Crystal record: Li2Pt3SN8 (R-3m)

This crystal was modelled from Li2Pd3TeO8 (R-3m; itself made from Li2Ni3TeO8 by substitution) by replacing Te by S, then replacing O by N, then replacing Pd by Pt.

The DFT code relaxed the cell in PBE, with the DFT code's soft PAW datasets, plane waves to 420 eV, Gaussian smearing of 0.1 eV. A copy was also relaxed with the machine-learned potential PET-MAD-S 1.6 and r2SCAN.

Computing times, on virtual CPUs of a shared Intel Xeon (Granite Rapids) server
Method | k-points | One run
PBE | 7×7×7 | 90 s on 1 CPU
r2SCAN | 7×7×7 | 44 s on 1 CPU
PET-MAD-S 1.6 | n/a | under 1 s on 1 CPU
One run is the wall time to compute the 14-atom cell from scratch, at fixed geometry with those k-points, plus any analysis of its bands, orbitals and charges, which differs between methods.

The density of states is a broadened average over interpolated bands, and can be 20% or more from the value at the Fermi level itself. The formation energy's elemental references include the S8 molecule.

The crystal is trigonal (R-3m). Its primitive cell in POSCAR format:
Li2Pt3SN8
1.0
3.0868 1.7822 4.7179
-3.0868 1.7822 4.7179
0 -3.5643 4.7179
Li N Pt S
2 8 3 1
Direct
0.1213 0.1213 0.1213
0.8787 0.8787 0.8787
0.2646 0.2646 0.2646
0.2887 0.2887 0.6929
0.2887 0.6929 0.2887
0.6929 0.2887 0.2887
0.3071 0.7113 0.7113
0.7113 0.3071 0.7113
0.7113 0.7113 0.3071
0.7354 0.7354 0.7354
0 0.5 0.5
0.5 0 0.5
0.5 0.5 0
0.5 0.5 0.5

At 0 K, PET-MAD-S 1.6 finds no imaginary vibration at the zone centre. In PBE it is unstable against its elements.

Property | Method and value
Formation energy (eV/atom) | PBE gives 0.701, PET-MAD-S 1.6 gives 0.659, r2SCAN gives 0.654
Volume per atom (Å³) | PBE gives 11.12, PET-MAD-S 1.6 gives 10.74, r2SCAN gives 10.84
Bulk modulus (GPa) | PET-MAD-S 1.6 gives 154
Density of states within 0.4 eV of E_F (states/eV per atom) | PBE gives 0.58, r2SCAN gives 0.54

It has no band gap in PBE, and the states at the Fermi level are mainly N p and Pt d.